Relaxed structures: SrNb6O16

In SrNb6O16, every Sr atom was replaced by Ba or Pb. Each began in the structure of SrNb6O16, and the atoms and the lattice relaxed within its symmetry.

SrNb6O16 (Amm2), unstable to distortion according to a learned potential, relaxed in HSE06:
{"group": "Amm2", "cell": {"a": 3.837, "b": 10.346, "c": 14.797}, "sites": [["Nb", "2b", 0.5, 0, 0.5941], ["Nb", "2b", 0.5, 0, 0.8075], ["Nb", "4e", 0.5, 0.1814, 0.1644], ["Nb", "4e", 0.5, 0.1875, 0.4175], ["O", "2a", 0, 0, 0.6042], ["O", "2a", 0, 0, 0.8252], ["O", "2b", 0.5, 0, 0.1148], ["O", "2b", 0.5, 0, 0.4583], ["O", "4d", 0, 0.1724, 0.1404], ["O", "4d", 0, 0.1848, 0.412], ["O", "4e", 0.5, 0.1235, 0.7114], ["O", "4e", 0.5, 0.1281, 0.9148], ["O", "4e", 0.5, 0.149, 0.2852], ["O", "4e", 0.5, 0.1922, 0.5542], ["Sr", "2a", 0, 0, 0.0008]]}

SrNb6O16 (Amm2), unstable to distortion according to a learned potential, relaxed in PBEsol:
{"group": "Amm2", "cell": {"a": 3.856, "b": 10.339, "c": 14.768}, "sites": [["Nb", "2b", 0.5, 0, 0.5954], ["Nb", "2b", 0.5, 0, 0.8089], ["Nb", "4e", 0.5, 0.1819, 0.1617], ["Nb", "4e", 0.5, 0.1865, 0.4156], ["O", "2a", 0, 0, 0.6056], ["O", "2a", 0, 0, 0.8262], ["O", "2b", 0.5, 0, 0.1129], ["O", "2b", 0.5, 0, 0.4586], ["O", "4d", 0, 0.1709, 0.1385], ["O", "4d", 0, 0.1845, 0.4134], ["O", "4e", 0.5, 0.1249, 0.7126], ["O", "4e", 0.5, 0.1278, 0.9165], ["O", "4e", 0.5, 0.1491, 0.285], ["O", "4e", 0.5, 0.1918, 0.5553], ["Sr", "2a", 0, 0, 0.0002]]}

SrNb6O16 (Amm2), unstable to distortion according to a learned potential, relaxed in r2SCAN:
{"group": "Amm2", "cell": {"a": 3.861, "b": 10.363, "c": 14.838}, "sites": [["Nb", "2b", 0.5, 0, 0.5946], ["Nb", "2b", 0.5, 0, 0.8083], ["Nb", "4e", 0.5, 0.1816, 0.1632], ["Nb", "4e", 0.5, 0.187, 0.4163], ["O", "2a", 0, 0, 0.6045], ["O", "2a", 0, 0, 0.8253], ["O", "2b", 0.5, 0, 0.1136], ["O", "2b", 0.5, 0, 0.4583], ["O", "4d", 0, 0.1718, 0.1398], ["O", "4d", 0, 0.1858, 0.4128], ["O", "4e", 0.5, 0.1243, 0.7121], ["O", "4e", 0.5, 0.1277, 0.9157], ["O", "4e", 0.5, 0.1479, 0.2853], ["O", "4e", 0.5, 0.1924, 0.5547], ["Sr", "2a", 0, 0, 0.0004]]}

SrNb6O16 (Amm2), unstable to distortion according to a learned potential, relaxed in r2SCAN+rVV10:
{"group": "Amm2", "cell": {"a": 3.856, "b": 10.327, "c": 14.8}, "sites": [["Nb", "2b", 0.5, 0, 0.595], ["Nb", "2b", 0.5, 0, 0.8088], ["Nb", "4e", 0.5, 0.1815, 0.1628], ["Nb", "4e", 0.5, 0.1868, 0.4158], ["O", "2a", 0, 0, 0.6051], ["O", "2a", 0, 0, 0.8254], ["O", "2b", 0.5, 0, 0.1128], ["O", "2b", 0.5, 0, 0.4583], ["O", "4d", 0, 0.1717, 0.1393], ["O", "4d", 0, 0.1864, 0.4129], ["O", "4e", 0.5, 0.1249, 0.7124], ["O", "4e", 0.5, 0.1273, 0.9163], ["O", "4e", 0.5, 0.1465, 0.2853], ["O", "4e", 0.5, 0.1923, 0.5547], ["Sr", "2a", 0, 0, 0.0003]]}

SrNb6O16 (Amm2), unstable to distortion according to a learned potential, relaxed in r2SCANh:
{"group": "Amm2", "cell": {"a": 3.849, "b": 10.332, "c": 14.805}, "sites": [["Nb", "2b", 0.5, 0, 0.5946], ["Nb", "2b", 0.5, 0, 0.8084], ["Nb", "4e", 0.5, 0.1817, 0.1635], ["Nb", "4e", 0.5, 0.1869, 0.4165], ["O", "2a", 0, 0, 0.6035], ["O", "2a", 0, 0, 0.825], ["O", "2b", 0.5, 0, 0.1138], ["O", "2b", 0.5, 0, 0.4581], ["O", "4d", 0, 0.1717, 0.1402], ["O", "4d", 0, 0.1861, 0.4137], ["O", "4e", 0.5, 0.1239, 0.7116], ["O", "4e", 0.5, 0.1276, 0.9151], ["O", "4e", 0.5, 0.1484, 0.2854], ["O", "4e", 0.5, 0.1926, 0.5545], ["Sr", "2a", 0, 0, 0.0004]]}

BaNb6O16 (Amm2), unstable to distortion according to a learned potential, relaxed in PBEsol:
{"group": "Amm2", "cell": {"a": 3.872, "b": 10.294, "c": 15.044}, "sites": [["Ba", "2a", 0, 0, 0.9992], ["Nb", "2b", 0.5, 0, 0.5933], ["Nb", "2b", 0.5, 0, 0.8052], ["Nb", "4e", 0.5, 0.1852, 0.1643], ["Nb", "4e", 0.5, 0.1854, 0.4144], ["O", "2a", 0, 0, 0.6017], ["O", "2a", 0, 0, 0.8184], ["O", "2b", 0.5, 0, 0.121], ["O", "2b", 0.5, 0, 0.4585], ["O", "4d", 0, 0.1744, 0.1457], ["O", "4d", 0, 0.1882, 0.4209], ["O", "4e", 0.5, 0.1236, 0.7084], ["O", "4e", 0.5, 0.1281, 0.9075], ["O", "4e", 0.5, 0.1524, 0.2879], ["O", "4e", 0.5, 0.1964, 0.5548]]}

BaNb6O16 (Amm2), unstable to distortion according to a learned potential, relaxed in r2SCAN:
{"group": "Amm2", "cell": {"a": 3.876, "b": 10.341, "c": 15.122}, "sites": [["Ba", "2a", 0, 0, 0.0004], ["Nb", "2b", 0.5, 0, 0.5921], ["Nb", "2b", 0.5, 0, 0.8041], ["Nb", "4e", 0.5, 0.1835, 0.1688], ["Nb", "4e", 0.5, 0.1871, 0.4183], ["O", "2a", 0, 0, 0.5996], ["O", "2a", 0, 0, 0.8169], ["O", "2b", 0.5, 0, 0.1228], ["O", "2b", 0.5, 0, 0.4579], ["O", "4d", 0, 0.1768, 0.1473], ["O", "4d", 0, 0.1887, 0.417], ["O", "4e", 0.5, 0.1228, 0.707], ["O", "4e", 0.5, 0.1277, 0.9061], ["O", "4e", 0.5, 0.1499, 0.2885], ["O", "4e", 0.5, 0.197, 0.5527]]}

BaNb6O16 (Amm2), unstable to distortion according to a learned potential, relaxed in r2SCAN+rVV10:
{"group": "Amm2", "cell": {"a": 3.872, "b": 10.31, "c": 15.086}, "sites": [["Ba", "2a", 0, 0, 0.0004], ["Nb", "2b", 0.5, 0, 0.5923], ["Nb", "2b", 0.5, 0, 0.8044], ["Nb", "4e", 0.5, 0.1834, 0.1687], ["Nb", "4e", 0.5, 0.1871, 0.4181], ["O", "2a", 0, 0, 0.6], ["O", "2a", 0, 0, 0.8169], ["O", "2b", 0.5, 0, 0.1222], ["O", "2b", 0.5, 0, 0.4579], ["O", "4d", 0, 0.1768, 0.147], ["O", "4d", 0, 0.1894, 0.4168], ["O", "4e", 0.5, 0.1232, 0.7071], ["O", "4e", 0.5, 0.1273, 0.9065], ["O", "4e", 0.5, 0.1486, 0.2885], ["O", "4e", 0.5, 0.1971, 0.5526]]}

BaNb6O16 (Amm2), unstable to distortion according to a learned potential, relaxed in r2SCANh:
{"group": "Amm2", "cell": {"a": 3.862, "b": 10.318, "c": 15.098}, "sites": [["Ba", "2a", 0, 0, 0.0009], ["Nb", "2b", 0.5, 0, 0.5921], ["Nb", "2b", 0.5, 0, 0.8041], ["Nb", "4e", 0.5, 0.183, 0.1702], ["Nb", "4e", 0.5, 0.1875, 0.4197], ["O", "2a", 0, 0, 0.5979], ["O", "2a", 0, 0, 0.8162], ["O", "2b", 0.5, 0, 0.1234], ["O", "2b", 0.5, 0, 0.4576], ["O", "4d", 0, 0.1773, 0.1477], ["O", "4d", 0, 0.1893, 0.4163], ["O", "4e", 0.5, 0.1223, 0.7062], ["O", "4e", 0.5, 0.1275, 0.9055], ["O", "4e", 0.5, 0.1495, 0.2887], ["O", "4e", 0.5, 0.1972, 0.552]]}

PbNb6O16 (Amm2), unstable to distortion according to a learned potential, relaxed in PBEsol:
{"group": "Amm2", "cell": {"a": 3.857, "b": 10.369, "c": 14.83}, "sites": [["Nb", "2b", 0.5, 0, 0.5946], ["Nb", "2b", 0.5, 0, 0.8078], ["Nb", "4e", 0.5, 0.1832, 0.1629], ["Nb", "4e", 0.5, 0.1861, 0.4164], ["O", "2a", 0, 0, 0.6047], ["O", "2a", 0, 0, 0.8243], ["O", "2b", 0.5, 0, 0.117], ["O", "2b", 0.5, 0, 0.4583], ["O", "4d", 0, 0.1732, 0.1404], ["O", "4d", 0, 0.1838, 0.4131], ["O", "4e", 0.5, 0.1241, 0.7115], ["O", "4e", 0.5, 0.1282, 0.9143], ["O", "4e", 0.5, 0.151, 0.2856], ["O", "4e", 0.5, 0.192, 0.5548], ["Pb", "2a", 0, 0, 0.0003]]}

PbNb6O16 (Amm2), unstable to distortion according to a learned potential, relaxed in r2SCAN+rVV10:
{"group": "Amm2", "cell": {"a": 3.858, "b": 10.346, "c": 14.87}, "sites": [["Nb", "2b", 0.5, 0, 0.5943], ["Nb", "2b", 0.5, 0, 0.8079], ["Nb", "4e", 0.5, 0.1829, 0.1639], ["Nb", "4e", 0.5, 0.1862, 0.4163], ["O", "2a", 0, 0, 0.6042], ["O", "2a", 0, 0, 0.8234], ["O", "2b", 0.5, 0, 0.1158], ["O", "2b", 0.5, 0, 0.4582], ["O", "4d", 0, 0.1734, 0.1414], ["O", "4d", 0, 0.1854, 0.4133], ["O", "4e", 0.5, 0.1242, 0.7112], ["O", "4e", 0.5, 0.1277, 0.9139], ["O", "4e", 0.5, 0.148, 0.2858], ["O", "4e", 0.5, 0.1928, 0.5543], ["Pb", "2a", 0, 0, 0.0009]]}

PbNb6O16 (Amm2), unstable to distortion according to a learned potential, relaxed in r2SCANh:
{"group": "Amm2", "cell": {"a": 3.85, "b": 10.353, "c": 14.871}, "sites": [["Nb", "2b", 0.5, 0, 0.594], ["Nb", "2b", 0.5, 0, 0.8076], ["Nb", "4e", 0.5, 0.1831, 0.1649], ["Nb", "4e", 0.5, 0.1866, 0.4174], ["O", "2a", 0, 0, 0.6022], ["O", "2a", 0, 0, 0.8227], ["O", "2b", 0.5, 0, 0.1168], ["O", "2b", 0.5, 0, 0.4579], ["O", "4d", 0, 0.1737, 0.1421], ["O", "4d", 0, 0.1857, 0.4136], ["O", "4e", 0.5, 0.1232, 0.7103], ["O", "4e", 0.5, 0.1279, 0.9127], ["O", "4e", 0.5, 0.1496, 0.286], ["O", "4e", 0.5, 0.193, 0.554], ["Pb", "2a", 0, 0, 0.0016]]}
